Relaxed structures: V2O2ClBr

Biaxial strain was applied to a sheet of V2O2ClBr in its plane. Positive strain is tensile. Only the atoms relaxed in the strained cells.

A sheet of V2O2ClBr, spin-polarized, relaxed in PBE (GPAW):
6
Lattice="3.7957 0 0 0 3.4017 0 0 0 18.2873" pbc="T T F"
Cl 0 0 6.486
V 0 1.701 8.151
O 1.898 1.701 8.691
O 0 0 9.436
V 1.898 0 9.948
Br 1.898 1.701 11.808

A sheet of V2O2ClBr, +0.8% biaxial strain in its plane, spin-polarized, relaxed in PBE (GPAW):
6
Lattice="3.8257 0 0 0 3.4292 0 0 0 18.2873" pbc="T T F"
Cl 0 0 6.52
V 0 1.715 8.175
O 1.913 1.715 8.674
O 0 0 9.459
V 1.913 0 9.919
Br 1.913 1.715 11.771

A sheet of V2O2ClBr, +1.6% biaxial strain in its plane, spin-polarized, relaxed in PBE (GPAW):
6
Lattice="3.8561 0 0 0 3.4564 0 0 0 18.2873" pbc="T T F"
Cl 0 0 6.563
V 0 1.728 8.209
O 1.928 1.728 8.644
O 0 0 9.491
V 1.928 0 9.884
Br 1.928 1.728 11.728

A sheet of V2O2ClBr, +2.4% biaxial strain in its plane, spin-polarized, relaxed in PBE (GPAW):
6
Lattice="3.8865 0 0 0 3.4836 0 0 0 18.2873" pbc="T T F"
Cl 0 0 6.596
V 0 1.742 8.236
O 1.943 1.742 8.626
O 0 0 9.506
V 1.943 0 9.858
Br 1.943 1.742 11.697
